Relaxed structures: KLiBi2O6

Hydrostatic pressure was applied to KLiBi2O6. The atoms and the lattice relaxed at each pressure.

KLiBi2O6 (R32), at 3 GPa, relaxed in PBEsol (VASP):
{"group": "R32", "cell": {"a": 5.694, "c": 14.118}, "sites": [["Bi", "6c", 0, 0, 0.2481], ["K", "3a", 0, 0, 0], ["Li", "3b", 0, 0, 0.5], ["O", "9d", 0, 0.5704, 0], ["O", "9e", 0, 0.3731, 0.5]]}

KLiBi2O6 (R32), at 6 GPa, relaxed in PBEsol (VASP):
{"group": "R32", "cell": {"a": 5.649, "c": 13.986}, "sites": [["Bi", "6c", 0, 0, 0.2478], ["K", "3a", 0, 0, 0], ["Li", "3b", 0, 0, 0.5], ["O", "9d", 0, 0.5716, 0], ["O", "9e", 0, 0.3696, 0.5]]}

KLiBi2O6 (R32), at 9 GPa, relaxed in PBEsol (VASP):
{"group": "R32", "cell": {"a": 5.611, "c": 13.86}, "sites": [["Bi", "6c", 0, 0, 0.2476], ["K", "3a", 0, 0, 0], ["Li", "3b", 0, 0, 0.5], ["O", "9d", 0, 0.5729, 0], ["O", "9e", 0, 0.3665, 0.5]]}

KLiBi2O6 (R32), at 12 GPa, relaxed in PBEsol (VASP):
{"group": "R32", "cell": {"a": 5.577, "c": 13.745}, "sites": [["Bi", "6c", 0, 0, 0.2474], ["K", "3a", 0, 0, 0], ["Li", "3b", 0, 0, 0.5], ["O", "9d", 0, 0.574, 0], ["O", "9e", 0, 0.3637, 0.5]]}
